Relaxed structures: LiCuO

In LiCuO, a fraction x of the Li atoms was replaced by Na. Every composition used one cell of 12 atoms with 4 of these sites, and the atoms and the lattice relaxed.

NaCuO (I4/mmm), relaxed in PBEsol:
{"group": "I4/mmm", "cell": {"a": 8.732, "c": 4.689}, "sites": [["Cu", "8h", 0.1484, 0.1484, 0], ["Na", "8j", 0, 0.3245, 0.5], ["O", "8i", 0, 0.2946, 0]]}
